Relaxed structures: GeSiS2Se2

In GeSiS2Se2, every Ge atom was replaced by Sn or Pb. Each began in the structure of GeSiS2Se2, and the atoms and the lattice relaxed within its symmetry.

GeSiS2Se2 (C2), relaxed in r2SCAN:
{"group": "C2", "cell": {"a": 8.161, "b": 9.104, "c": 5.676, "beta": 133.85}, "sites": [["Ge", "2b", 0, 0.248, 0.5], ["S", "4c", 0.2127, 0.1207, 0.4534], ["Se", "4c", 0.2417, 0.8781, 0.0016], ["Si", "2a", 0, 0.0044, 0]]}

GeSiS2Se2 (C2), relaxed in PBEsol:
{"group": "C2", "cell": {"a": 8.028, "b": 9.063, "c": 5.585, "beta": 133.84}, "sites": [["Ge", "2b", 0, 0.2482, 0.5], ["S", "4c", 0.2219, 0.1204, 0.4622], ["Se", "4c", 0.2415, 0.8784, 0.9909], ["Si", "2a", 0, 0.0041, 0]]}

GeSiS2Se2 (C2), relaxed in HSE06:
{"group": "C2", "cell": {"a": 8.224, "b": 9.091, "c": 5.709, "beta": 133.8}, "sites": [["Ge", "2b", 0, 0.2481, 0.5], ["S", "4c", 0.2085, 0.1208, 0.4497], ["Se", "4c", 0.2417, 0.8781, 0.0056], ["Si", "2a", 0, 0.0042, 0]]}

SnSiS2Se2 (C2), relaxed in r2SCAN:
{"group": "C2", "cell": {"a": 8.311, "b": 9.49, "c": 5.804, "beta": 133.74}, "sites": [["S", "4c", 0.2206, 0.1168, 0.4394], ["Se", "4c", 0.2213, 0.8809, 0.9731], ["Si", "2a", 0, 0.0047, 0], ["Sn", "2b", 0, 0.2499, 0.5]]}

SnSiS2Se2 (C2), relaxed in HSE06:
{"group": "C2", "cell": {"a": 8.407, "b": 9.461, "c": 5.849, "beta": 133.74}, "sites": [["S", "4c", 0.2148, 0.1169, 0.4356], ["Se", "4c", 0.2219, 0.8809, 0.9791], ["Si", "2a", 0, 0.0044, 0], ["Sn", "2b", 0, 0.2499, 0.5]]}

PbSiS2Se2 (C2), relaxed in HSE06:
{"group": "C2", "cell": {"a": 8.484, "b": 9.638, "c": 5.899, "beta": 133.5}, "sites": [["Pb", "2b", 0, 0.2534, 0.5], ["S", "4c", 0.218, 0.1131, 0.4296], ["Se", "4c", 0.2108, 0.8828, 0.9628], ["Si", "2a", 0, 0.0048, 0]]}

SnSiS2Se2 (C2), held on the lattice of GeSiS2Se2, relaxed in r2SCAN:
{"group": "C2", "cell": {"a": 8.161, "b": 9.104, "c": 5.676, "beta": 133.85}, "sites": [["S", "4c", 0.2332, 0.1178, 0.4507], ["Se", "4c", 0.2183, 0.88, 0.9567], ["Si", "2a", 0, 0.0042, 0], ["Sn", "2b", 0, 0.2503, 0.5]]}

SnSiS2Se2 (C2), held on the lattice of GeSiS2Se2, relaxed in PBEsol:
{"group": "C2", "cell": {"a": 8.029, "b": 9.063, "c": 5.585, "beta": 133.84}, "sites": [["S", "4c", 0.2425, 0.1178, 0.4586], ["Se", "4c", 0.2169, 0.8801, 0.9445], ["Si", "2a", 0, 0.0039, 0], ["Sn", "2b", 0, 0.2504, 0.5]]}

SnSiS2Se2 (C2), held on the lattice of GeSiS2Se2, relaxed in HSE06:
{"group": "C2", "cell": {"a": 8.223, "b": 9.09, "c": 5.708, "beta": 133.8}, "sites": [["S", "4c", 0.2285, 0.118, 0.4474], ["Se", "4c", 0.2189, 0.8799, 0.9615], ["Si", "2a", 0, 0.004, 0], ["Sn", "2b", 0, 0.2504, 0.5]]}
